Relaxed structures: SrCa2YPd

In SrCa2YPd, one Pd atom in 6 was replaced by Ni, Pt or Au. All runs used one cell of 30 atoms, in which the atoms and the lattice relaxed.

SrCa2YPd (P2/m), relaxed in r2SCAN:
{"group": "P2/m", "cell": {"a": 5.479, "b": 5.781, "c": 5.793, "beta": 90.18}, "sites": [["Ca", "1e", 0.5, 0.5, 0], ["Ca", "1g", 0.5, 0, 0.5], ["Pd", "1h", 0.5, 0.5, 0.5], ["Sr", "1a", 0, 0, 0], ["Y", "1f", 0, 0.5, 0.5]]}

SrCa2YPd (P2/m), relaxed in PBEsol:
{"group": "P2/m", "cell": {"a": 5.434, "b": 5.687, "c": 5.695, "beta": 90.13}, "sites": [["Ca", "1e", 0.5, 0.5, 0], ["Ca", "1g", 0.5, 0, 0.5], ["Pd", "1h", 0.5, 0.5, 0.5], ["Sr", "1a", 0, 0, 0], ["Y", "1f", 0, 0.5, 0.5]]}

SrCa2YPd (P2/m), relaxed in HSE06:
{"group": "P2/m", "cell": {"a": 5.482, "b": 5.822, "c": 5.834, "beta": 90.26}, "sites": [["Ca", "1e", 0.5, 0.5, 0], ["Ca", "1g", 0.5, 0, 0.5], ["Pd", "1h", 0.5, 0.5, 0.5], ["Sr", "1a", 0, 0, 0], ["Y", "1f", 0, 0.5, 0.5]]}

Ni substituting for Pd in SrCa2YPd (P2/m), 1 in 6, relaxed in r2SCAN:
{"group": "C2/m", "cell": {"a": 15.859, "b": 11.542, "c": 12.347, "beta": 105.25}, "sites": [["Ca", "2a", 0, 0, 0], ["Ca", "2b", 0, 0.5, 0], ["Ca", "4h", 0, 0.2531, 0.5], ["Ca", "4i", 0.1644, 0.5, 0.6639], ["Ca", "4i", 0.1673, 0, 0.6657], ["Ca", "8j", 0.1657, 0.2501, 0.1668], ["Ni", "2d", 0, 0.5, 0.5], ["Pd", "2c", 0, 0, 0.5], ["Pd", "4i", 0.1648, 0.5, 0.1702], ["Pd", "4i", 0.1681, 0, 0.167], ["Sr", "4f", 0.25, 0.25, 0.5], ["Sr", "8j", 0.0841, 0.2501, 0.8326], ["Y", "4i", 0.0798, 0.5, 0.34], ["Y", "4i", 0.0831, 0, 0.333], ["Y", "4i", 0.2495, 0.5, 0.0015]]}

Ni substituting for Pd in SrCa2YPd (P2/m), 1 in 6, relaxed in PBEsol:
{"group": "C2/m", "cell": {"a": 15.661, "b": 11.347, "c": 12.218, "beta": 105.77}, "sites": [["Ca", "2a", 0, 0, 0], ["Ca", "2b", 0, 0.5, 0], ["Ca", "4h", 0, 0.2535, 0.5], ["Ca", "4i", 0.164, 0.5, 0.6636], ["Ca", "4i", 0.1672, 0, 0.6658], ["Ca", "8j", 0.1658, 0.25, 0.1668], ["Ni", "2d", 0, 0.5, 0.5], ["Pd", "2c", 0, 0, 0.5], ["Pd", "4i", 0.1649, 0.5, 0.1703], ["Pd", "4i", 0.1684, 0, 0.1671], ["Sr", "4f", 0.25, 0.25, 0.5], ["Sr", "8j", 0.0841, 0.25, 0.8329], ["Y", "4i", 0.08, 0.5, 0.3397], ["Y", "4i", 0.0833, 0, 0.3331], ["Y", "4i", 0.2492, 0.5, 0.0016]]}

Ni substituting for Pd in SrCa2YPd (P2/m), 1 in 6, relaxed in HSE06:
{"group": "C2/m", "cell": {"a": 15.912, "b": 11.619, "c": 12.38, "beta": 104.93}, "sites": [["Ca", "2a", 0, 0, 0], ["Ca", "2b", 0, 0.5, 0], ["Ca", "4h", 0, 0.2535, 0.5], ["Ca", "4i", 0.1641, 0.5, 0.6636], ["Ca", "4i", 0.1673, 0, 0.6656], ["Ca", "8j", 0.1657, 0.25, 0.1669], ["Ni", "2d", 0, 0.5, 0.5], ["Pd", "2c", 0, 0, 0.5], ["Pd", "4i", 0.1649, 0.5, 0.1702], ["Pd", "4i", 0.1682, 0, 0.1672], ["Sr", "4f", 0.25, 0.25, 0.5], ["Sr", "8j", 0.0842, 0.25, 0.8327], ["Y", "4i", 0.0797, 0.5, 0.3402], ["Y", "4i", 0.0832, 0, 0.333], ["Y", "4i", 0.2494, 0.5, 0.0013]]}

Pt substituting for Pd in SrCa2YPd (P2/m), 1 in 6, relaxed in r2SCAN:
{"group": "C2/m", "cell": {"a": 15.917, "b": 11.554, "c": 12.407, "beta": 105.53}, "sites": [["Ca", "2a", 0, 0, 0], ["Ca", "2b", 0, 0.5, 0], ["Ca", "4h", 0, 0.2513, 0.5], ["Ca", "4i", 0.1656, 0.5, 0.6657], ["Ca", "4i", 0.1667, 0, 0.6666], ["Ca", "8j", 0.1666, 0.25, 0.1667], ["Pd", "2c", 0, 0, 0.5], ["Pd", "4i", 0.1665, 0.5, 0.167], ["Pd", "4i", 0.167, 0, 0.167], ["Pt", "2d", 0, 0.5, 0.5], ["Sr", "4f", 0.25, 0.25, 0.5], ["Sr", "8j", 0.0835, 0.2494, 0.8337], ["Y", "4i", 0.0824, 0.5, 0.3349], ["Y", "4i", 0.0834, 0, 0.3334], ["Y", "4i", 0.2498, 0.5, 0.9999]]}

Pt substituting for Pd in SrCa2YPd (P2/m), 1 in 6, relaxed in PBEsol:
{"group": "C2/m", "cell": {"a": 15.722, "b": 11.368, "c": 12.278, "beta": 105.99}, "sites": [["Ca", "2a", 0, 0, 0], ["Ca", "2b", 0, 0.5, 0], ["Ca", "4h", 0, 0.251, 0.5], ["Ca", "4i", 0.1659, 0.5, 0.666], ["Ca", "4i", 0.1667, 0, 0.6666], ["Ca", "8j", 0.1666, 0.25, 0.1666], ["Pd", "2c", 0, 0, 0.5], ["Pd", "4i", 0.1665, 0.5, 0.167], ["Pd", "4i", 0.1669, 0, 0.1668], ["Pt", "2d", 0, 0.5, 0.5], ["Sr", "4f", 0.25, 0.25, 0.5], ["Sr", "8j", 0.0835, 0.2494, 0.8337], ["Y", "4i", 0.0826, 0.5, 0.3346], ["Y", "4i", 0.0834, 0, 0.3335], ["Y", "4i", 0.2498, 0.5, 0.9999]]}

Pt substituting for Pd in SrCa2YPd (P2/m), 1 in 6, relaxed in HSE06:
{"group": "C2/m", "cell": {"a": 15.97, "b": 11.634, "c": 12.436, "beta": 105.18}, "sites": [["Ca", "2a", 0, 0, 0], ["Ca", "2b", 0, 0.5, 0], ["Ca", "4h", 0, 0.2515, 0.5], ["Ca", "4i", 0.1655, 0.5, 0.6655], ["Ca", "4i", 0.1667, 0, 0.6665], ["Ca", "8j", 0.1665, 0.2499, 0.1666], ["Pd", "2c", 0, 0, 0.5], ["Pd", "4i", 0.1663, 0.5, 0.1672], ["Pd", "4i", 0.1671, 0, 0.1671], ["Pt", "2d", 0, 0.5, 0.5], ["Sr", "4f", 0.25, 0.25, 0.5], ["Sr", "8j", 0.0837, 0.2494, 0.8336], ["Y", "4i", 0.0822, 0.5, 0.3355], ["Y", "4i", 0.0833, 0, 0.3333], ["Y", "4i", 0.2499, 0.5, 0]]}

Au substituting for Pd in SrCa2YPd (P2/m), 1 in 6, relaxed in r2SCAN:
{"group": "C2/m", "cell": {"a": 15.968, "b": 11.595, "c": 12.447, "beta": 105.56}, "sites": [["Au", "2d", 0, 0.5, 0.5], ["Ca", "2a", 0, 0, 0], ["Ca", "2b", 0, 0.5, 0], ["Ca", "4h", 0, 0.2473, 0.5], ["Ca", "4i", 0.1662, 0, 0.6671], ["Ca", "4i", 0.1687, 0.5, 0.669], ["Ca", "8j", 0.1672, 0.2497, 0.1663], ["Pd", "2c", 0, 0, 0.5], ["Pd", "4i", 0.1655, 0, 0.1662], ["Pd", "4i", 0.1678, 0.5, 0.1647], ["Sr", "4f", 0.25, 0.25, 0.5], ["Sr", "8j", 0.0829, 0.2498, 0.8334], ["Y", "4i", 0.0835, 0, 0.3337], ["Y", "4i", 0.0853, 0.5, 0.3296], ["Y", "4i", 0.2495, 0, 0.0011]]}

Au substituting for Pd in SrCa2YPd (P2/m), 1 in 6, relaxed in PBEsol:
{"group": "C2/m", "cell": {"a": 15.773, "b": 11.399, "c": 12.322, "beta": 106.01}, "sites": [["Au", "2d", 0, 0.5, 0.5], ["Ca", "2a", 0, 0, 0], ["Ca", "2b", 0, 0.5, 0], ["Ca", "4h", 0, 0.247, 0.5], ["Ca", "4i", 0.1663, 0, 0.6671], ["Ca", "4i", 0.1691, 0.5, 0.6693], ["Ca", "8j", 0.1671, 0.2498, 0.1662], ["Pd", "2c", 0, 0, 0.5], ["Pd", "4i", 0.1653, 0, 0.1661], ["Pd", "4i", 0.1678, 0.5, 0.1646], ["Sr", "4f", 0.25, 0.25, 0.5], ["Sr", "8j", 0.0829, 0.2499, 0.8333], ["Y", "4i", 0.0834, 0, 0.3337], ["Y", "4i", 0.0853, 0.5, 0.3296], ["Y", "4i", 0.2495, 0, 0.0011]]}

Au substituting for Pd in SrCa2YPd (P2/m), 1 in 6, relaxed in HSE06:
{"group": "C2/m", "cell": {"a": 16.019, "b": 11.69, "c": 12.479, "beta": 105.22}, "sites": [["Au", "2d", 0, 0.5, 0.5], ["Ca", "2a", 0, 0, 0], ["Ca", "2b", 0, 0.5, 0], ["Ca", "4h", 0, 0.2472, 0.5], ["Ca", "4i", 0.1661, 0, 0.667], ["Ca", "4i", 0.1689, 0.5, 0.669], ["Ca", "8j", 0.1672, 0.2496, 0.1663], ["Pd", "2c", 0, 0, 0.5], ["Pd", "4i", 0.1655, 0, 0.1663], ["Pd", "4i", 0.1678, 0.5, 0.1646], ["Sr", "4f", 0.25, 0.25, 0.5], ["Sr", "8j", 0.0829, 0.2499, 0.8333], ["Y", "4i", 0.0836, 0, 0.3338], ["Y", "4i", 0.0854, 0.5, 0.3295], ["Y", "4i", 0.2495, 0, 0.0012]]}
